Relaxed structures: SbBN2

In SbBN2, every N atom was replaced by P or As. Each began in the structure of SbBN2, and the atoms and the lattice relaxed within its symmetry.

SbBN2 (P-3m1), relaxed in r2SCAN+rVV10 (VASP):
{"group": "P-3m1", "cell": {"a": 2.849, "c": 15.926}, "sites": [["B", "2c", 0, 0, 0.3952], ["N", "2d", "1/3", "2/3", 0.3955], ["N", "2d", "1/3", "2/3", 0.911], ["Sb", "2c", 0, 0, 0.162]]}

SbBP2 (P-3m1), unstable to distortion according to a learned potential, relaxed in rev-vdW-DF2 (VASP):
{"group": "P-3m1", "cell": {"a": 3.234, "c": 15.516}, "sites": [["B", "2c", 0, 0, 0.3837], ["P", "2d", "1/3", "2/3", 0.4189], ["P", "2d", "1/3", "2/3", 0.9598], ["Sb", "2c", 0, 0, 0.2309]]}

SbBP2 (P-3m1), unstable to distortion according to a learned potential, relaxed in r2SCAN+rVV10 (VASP):
{"group": "P-3m1", "cell": {"a": 3.212, "c": 16.29}, "sites": [["B", "2c", 0, 0, 0.3885], ["P", "2d", "1/3", "2/3", 0.4238], ["P", "2d", "1/3", "2/3", 0.9622], ["Sb", "2c", 0, 0, 0.2452]]}

SbBP2 (P-3m1), unstable to distortion according to a learned potential, relaxed in LDA (CP2K):
{"group": "P-3m1", "cell": {"a": 3.198, "c": 15.238}, "sites": [["B", "2c", 0, 0, 0.3834], ["P", "2d", "1/3", "2/3", 0.4194], ["P", "2d", "1/3", "2/3", 0.9594], ["Sb", "2c", 0, 0, 0.2304]]}

SbBAs2 (P-3m1), relaxed in rev-vdW-DF2 (VASP):
{"group": "P-3m1", "cell": {"a": 3.594, "c": 13.986}, "sites": [["As", "2d", "1/3", "2/3", 0.388], ["As", "2d", "1/3", "2/3", 0.9202], ["B", "2c", 0, 0, 0.4382], ["Sb", "2c", 0, 0, 0.2017]]}

SbBAs2 (P-3m1), relaxed in r2SCAN+rVV10 (VASP):
{"group": "P-3m1", "cell": {"a": 3.586, "c": 14.165}, "sites": [["As", "2d", "1/3", "2/3", 0.3903], ["As", "2d", "1/3", "2/3", 0.9117], ["B", "2c", 0, 0, 0.4387], ["Sb", "2c", 0, 0, 0.2032]]}

SbBAs2 (P-3m1), relaxed in LDA (CP2K):
{"group": "P-3m1", "cell": {"a": 3.541, "c": 13.684}, "sites": [["As", "2d", "1/3", "2/3", 0.3876], ["As", "2d", "1/3", "2/3", 0.923], ["B", "2c", 0, 0, 0.4372], ["Sb", "2c", 0, 0, 0.1997]]}
